Computed properties of CdHgZnTe3 (P3m1)

The starting structure is that of HgTe (F-43m), with 1/3 of the Hg replaced by Zn and 1/3 of the Hg replaced by Cd in one ordered arrangement.

How was it computed?
PBE: plane-wave DFT (VASP), gave the structure
B3PW91: hybrid DFT (PySCF), at the PBE geometry
PET-OMat-S: machine-learned potential, relaxed for itself

Computing times, on virtual CPUs of a shared server
Method | k-points | One run
PBE (VASP) | 6×6×2 | not given
LAK (VASP) | 6×6×2 | not given
B3PW91 (PySCF) | 4×4×1 | 2.2 h on 1 CPU
PET-OMat-S | n/a | under 1 s on 1 CPU
One run is the wall time to compute the 6-atom cell from scratch, at fixed geometry with those k-points, plus any analysis of its bands, orbitals and charges, which differs between methods.

Spin-orbit coupling is left out of the properties listed below, though the crystal holds Hg and Te.

Where are the atoms?
The crystal is trigonal (P3m1). Its primitive cell in JSON:
{"lattice_angstrom": [[4.5879, 0.0, 0.0], [-2.2939, 3.9732, 0.0], [0.0, 0.0, 11.2581]], "species": ["Zn", "Cd", "Te", "Te", "Te", "Hg"], "fractional": [[0.6667, 0.3333, 0.6681], [0.0, 0.0, 0.9922], [0.0, 0.0, 0.7377], [0.6667, 0.3333, 0.4305], [0.3333, 0.6667, 0.0838], [0.3333, 0.6667, 0.3378]]}

Zn has 4 Te at 2.68 to 2.76 Å; Cd has 4 Te at 2.84 to 2.87 Å; Hg has 4 Te at 2.85 to 2.86 Å.

What does the calculation predict?
Property | Method and value
Band gap (eV) | PBE gives 0.00, B3PW91 gives 0.93
Formation energy (eV/atom) | PBE gives −0.341, PET-OMat-S gives −0.346
Volume per atom (Å³) | PBE gives 34.20, PET-OMat-S gives 34.24
Bulk modulus (GPa) | PBE gives 36, PET-OMat-S gives 36

It has no band gap in PBE.

What is known of its stability?
At 0 K, PET-OMat-S finds no imaginary vibration in a supercell of 24 atoms.